Computed properties of NaAgO (R3m)

The starting structure is that of Na2O (Fm-3m), with 1/2 of the Na replaced by Ag in one ordered arrangement.

Method
The DFT code relaxed the cell in PBE, with the DFT code's soft PAW datasets, plane waves to 420 eV, Gaussian smearing of 0.1 eV. A copy was also relaxed with the machine-learned potential MACE-MPA-0 and r2SCAN.

Computing times, on virtual CPUs of a shared Intel Xeon (Granite Rapids) server
Method | k-points | One run
PBE | 9×9×9 | 4.6 min on 1 CPU
r2SCAN | 9×9×9 | 1.9 min on 2 CPUs
HSE06 | 5×5×5 | 2.8 min on 4 CPUs
MACE-MPA-0 | n/a | under 1 s on 1 CPU
One run is the wall time to compute the 12-atom cell from scratch, at fixed geometry with those k-points, plus any analysis of its bands, orbitals and charges, which differs between methods.

A machine-learned potential finds that this structure, once disturbed, distorts and gains at least 122 meV per atom.

Structure
The crystal is trigonal (R3m). Its primitive cell in extended XYZ format, in Å:
12
Lattice="1.9186 1.1077 15.0387 -1.9186 1.1077 15.0387 0 -2.2154 15.0387" pbc="T T T"
O 0 0 44.814
O 0 0 11.503
O 0 0 23.06
O 0 0 34.456
Na 0 0 13.909
Na 0 0 42.235
Na 0 0 25.53
Na 0 0 36.754
Ag 0 0 8.562
Ag 0 0 19.2
Ag 0 0 2.41
Ag 0 0 30.82

Properties
Method | Formation energy (eV/atom) | Volume per atom (Å³) | Bulk modulus (GPa)
PBE | −0.526 | 15.98 | n/a
MACE-MPA-0 | −0.652 | 16.07 | 52
r2SCAN | −0.628 | 15.00 | n/a

It has no band gap in PBE.

Stability
At 0 K, MACE-MPA-0 finds no imaginary vibration at the zone centre.